Relaxed structures: Mo2S3

A uniaxial stress strained Mo2S3 along [010]. Positive strain is tensile. The atoms and the rest of the lattice relaxed, so that the only stress is the imposed one.

Mo2S3 (P21/m), +0.5% uniaxial strain along [010], relaxed in r2SCAN (VASP):
{"group": "P2_1/m", "cell": {"a": 6.136, "b": 3.222, "c": 8.683, "beta": 102.79}, "sites": [["Mo", "2e", 0.1078, 0.75, 0.1231], ["Mo", "2e", 0.3137, 0.75, 0.5106], ["S", "2e", 0.0295, 0.25, 0.3423], ["S", "2e", 0.2734, 0.25, 0.9861], ["S", "2e", 0.4949, 0.25, 0.6954]]}

Mo2S3 (P21/m), +0.5% uniaxial strain along [010], relaxed in PBEsol (VASP):
{"group": "P2_1/m", "cell": {"a": 6.051, "b": 3.173, "c": 8.531, "beta": 102.76}, "sites": [["Mo", "2e", 0.1101, 0.75, 0.1286], ["Mo", "2e", 0.3105, 0.75, 0.5092], ["S", "2e", 0.0252, 0.25, 0.3429], ["S", "2e", 0.276, 0.25, 0.985], ["S", "2e", 0.4914, 0.25, 0.6993]]}

Mo2S3 (P21/m), +1% uniaxial strain along [010], relaxed in r2SCAN (VASP):
{"group": "P2_1/m", "cell": {"a": 6.131, "b": 3.238, "c": 8.671, "beta": 102.82}, "sites": [["Mo", "2e", 0.1079, 0.75, 0.1223], ["Mo", "2e", 0.3136, 0.75, 0.5109], ["S", "2e", 0.0297, 0.25, 0.3423], ["S", "2e", 0.2739, 0.25, 0.9864], ["S", "2e", 0.495, 0.25, 0.6954]]}

Mo2S3 (P21/m), +1% uniaxial strain along [010], relaxed in PBEsol (VASP):
{"group": "P2_1/m", "cell": {"a": 6.047, "b": 3.189, "c": 8.517, "beta": 102.78}, "sites": [["Mo", "2e", 0.1103, 0.75, 0.1285], ["Mo", "2e", 0.3104, 0.75, 0.5092], ["S", "2e", 0.0255, 0.25, 0.3429], ["S", "2e", 0.2761, 0.25, 0.9853], ["S", "2e", 0.4909, 0.25, 0.6992]]}

Mo2S3 (P21/m), +1.5% uniaxial strain along [010], relaxed in r2SCAN (VASP):
{"group": "P2_1/m", "cell": {"a": 6.126, "b": 3.254, "c": 8.659, "beta": 102.84}, "sites": [["Mo", "2e", 0.108, 0.75, 0.1216], ["Mo", "2e", 0.3136, 0.75, 0.5112], ["S", "2e", 0.0299, 0.25, 0.3423], ["S", "2e", 0.2743, 0.25, 0.9867], ["S", "2e", 0.4951, 0.25, 0.6953]]}

Mo2S3 (P21/m), +1.5% uniaxial strain along [010], relaxed in PBEsol (VASP):
{"group": "P2_1/m", "cell": {"a": 6.043, "b": 3.204, "c": 8.503, "beta": 102.8}, "sites": [["Mo", "2e", 0.1105, 0.75, 0.1284], ["Mo", "2e", 0.3103, 0.75, 0.5092], ["S", "2e", 0.0258, 0.25, 0.3429], ["S", "2e", 0.2762, 0.25, 0.9856], ["S", "2e", 0.4904, 0.25, 0.6991]]}

Mo2S3 (P21/m), +1.5% uniaxial strain along [010], other dimensions held, relaxed in r2SCAN (VASP):
{"group": "P2_1/m", "cell": {"a": 6.141, "b": 3.254, "c": 8.696, "beta": 102.76}, "sites": [["Mo", "2e", 0.1075, 0.75, 0.1213], ["Mo", "2e", 0.314, 0.75, 0.5113], ["S", "2e", 0.0305, 0.25, 0.3424], ["S", "2e", 0.2737, 0.25, 0.987], ["S", "2e", 0.4955, 0.25, 0.6947]]}

Mo2S3 (P21/m), +1.5% uniaxial strain along [010], other dimensions held, relaxed in PBEsol (VASP):
{"group": "P2_1/m", "cell": {"a": 6.055, "b": 3.204, "c": 8.545, "beta": 102.73}, "sites": [["Mo", "2e", 0.11, 0.75, 0.1282], ["Mo", "2e", 0.3107, 0.75, 0.5094], ["S", "2e", 0.0264, 0.25, 0.3431], ["S", "2e", 0.2755, 0.25, 0.986], ["S", "2e", 0.491, 0.25, 0.6984]]}
